Relaxed structures: VPtS4

Hydrostatic pressure was applied to VPtS4. The atoms and the lattice relaxed at each pressure.

VPtS4 (P2/m), at 0.5 GPa, spin-polarized, relaxed in PBE+D3(BJ) (VASP):
{"group": "P2/m", "cell": {"a": 5.081, "b": 3.399, "c": 5.969, "beta": 90.08}, "sites": [["Pt", "1f", 0, 0.5, 0.5], ["S", "2m", 0.2586, 0, 0.6718], ["S", "2n", 0.2641, 0.5, 0.1654], ["V", "1a", 0, 0, 0]]}

VPtS4 (P2/m), at 1 GPa, spin-polarized, relaxed in PBE+D3(BJ) (VASP):
{"group": "P2/m", "cell": {"a": 5.047, "b": 3.394, "c": 5.962, "beta": 90.07}, "sites": [["Pt", "1f", 0, 0.5, 0.5], ["S", "2m", 0.2604, 0, 0.672], ["S", "2n", 0.266, 0.5, 0.1652], ["V", "1a", 0, 0, 0]]}

VPtS4 (P2/m), at 2 GPa, spin-polarized, relaxed in PBE+D3(BJ) (VASP):
{"group": "P2/m", "cell": {"a": 4.99, "b": 3.383, "c": 5.948, "beta": 90.04}, "sites": [["Pt", "1f", 0, 0.5, 0.5], ["S", "2m", 0.2636, 0, 0.6723], ["S", "2n", 0.2691, 0.5, 0.1649], ["V", "1a", 0, 0, 0]]}
